Relaxed structures: BaTiO3

One point defect at a time was put into strained BaTiO3: Ti vacancy; Ba vacancy; O interstitial. The perfect cell has 30 atoms. Its lattice was held, and the atoms relaxed.

BaTiO3 (Amm2), under +2.4% of biaxial strain in the (001) plane, relaxed in LDA:
{"group": "Amm2", "cell": {"a": 4.017, "b": 5.722, "c": 5.533}, "sites": [["Ba", "2a", 0, 0, 0.9974], ["O", "2a", 0, 0, 0.5092], ["O", "4e", 0.5, 0.2454, 0.264], ["Ti", "2b", 0.5, 0, 0.4856]]}

A neutral Ti vacancy in BaTiO3 (Amm2), under +2.4% of biaxial strain in the (001) plane, 30-atom cell, spin-polarized, relaxed in LDA:
29
Lattice="4.0174 -5.722 0 -4.0174 -5.722 0 0 -2.861 -8.2999" pbc="T T T"
Ti -2.009 -5.724 -8.272
Ba 0.099 -8.579 -8.156
Ba 3.919 -8.579 -8.156
O 2.009 -10.217 -6.988
O 2.009 -6.943 -7.004
O -2.009 -9.982 -6.924
O -2.009 -7.178 -6.927
Ba 0 -11.444 -5.508
Ti -2.009 -8.583 -5.507
O -0.171 -8.584 -5.507
Ba 0 -5.722 -5.508
O 0.171 -2.862 -5.507
O -2.009 -9.988 -4.088
O -2.009 -7.184 -4.091
O 2.009 -6.949 -4.027
O -2.009 -4.502 -4.012
Ba 0.099 -8.586 -2.859
Ba -0.099 -2.864 -2.859
O -0.01 -11.447 -2.666
Ti -2.009 -5.735 -2.693
O 0.01 -5.725 -2.666
Ti 2.009 -5.72 -2.743
O -2.009 -7.153 -1.358
O 2.009 -7.152 -1.358
O -2.009 -4.352 -1.356
O 2.009 -4.231 -1.358
Ti -2.009 -8.569 -0.022
O 0.01 -8.58 -0.049
O -0.01 -2.858 -0.049

A neutral Ba vacancy in BaTiO3 (Amm2), under +2.4% of biaxial strain in the (001) plane, 30-atom cell, spin-polarized, relaxed in LDA:
29
Lattice="4.0174 -5.722 0 -4.0174 -5.722 0 0 -2.861 -8.2999" pbc="T T T"
O 0 -11.445 -8.259
O 0 -5.721 -8.213
O -2.015 -9.973 -6.83
O 2.015 -9.973 -6.83
O -2.005 -7.183 -6.834
O 2.005 -7.183 -6.834
Ti -2.046 -8.587 -5.552
Ti 2.046 -8.587 -5.552
Ba 0 -11.473 -5.549
O 0 -8.58 -5.471
Ba 0 -5.688 -5.511
O 0 -2.855 -5.521
O -1.973 -7.098 -4.102
O 1.973 -7.098 -4.102
O -2.045 -4.34 -4.103
O 2.045 -4.34 -4.103
Ba 0 -8.585 -2.774
Ti -2.011 -5.728 -2.841
Ti 2.011 -5.728 -2.841
O 0 -11.386 -2.73
O 0 -5.779 -2.726
O -1.974 -7.149 -1.292
O 1.974 -7.149 -1.292
O -2.042 -4.294 -1.293
O 2.042 -4.294 -1.293
Ti -1.959 -2.868 -0.133
Ti 1.959 -2.868 -0.133
Ba 0 -5.703 -0.001
Ba 0 -0.028 -0.034

A neutral O interstitial in BaTiO3 (Amm2), under +2.4% of biaxial strain in the (001) plane, 30-atom cell, relaxed in LDA:
31
Lattice="4.0174 -5.722 0 -4.0174 -5.722 0 0 -2.861 -8.2999" pbc="T T T"
O 0 -5.75 -8.236
O -1.856 -10.103 -6.931
O 1.856 -10.103 -6.931
O -2.057 -7.292 -6.864
O 2.057 -7.292 -6.864
O 0 -3.448 -6.037
Ba 0 -11.398 -5.592
Ti -1.988 -8.674 -5.642
Ti 1.988 -8.674 -5.642
Ba 0 -5.93 -5.576
O 0 -8.654 -5.535
O 0 -2.428 -5.087
O -1.948 -4.319 -4.153
O 1.948 -4.319 -4.153
O -1.888 -7.134 -4.095
O 1.888 -7.134 -4.095
Ti -1.981 -5.758 -2.893
Ti 1.981 -5.758 -2.893
O 0 -11.465 -2.838
Ba 0 -8.628 -2.799
O 0 -5.719 -2.722
Ba 0 -2.933 -2.649
O -2.012 -7.203 -1.359
O 2.012 -7.203 -1.359
O -2.002 -4.292 -1.354
O 2.002 -4.292 -1.354
Ba 0 -11.408 -0.192
Ti -1.984 -8.566 -0.085
Ti 1.984 -8.566 -0.085
Ba 0 -5.732 -0.063
O 0 -8.662 -0.05
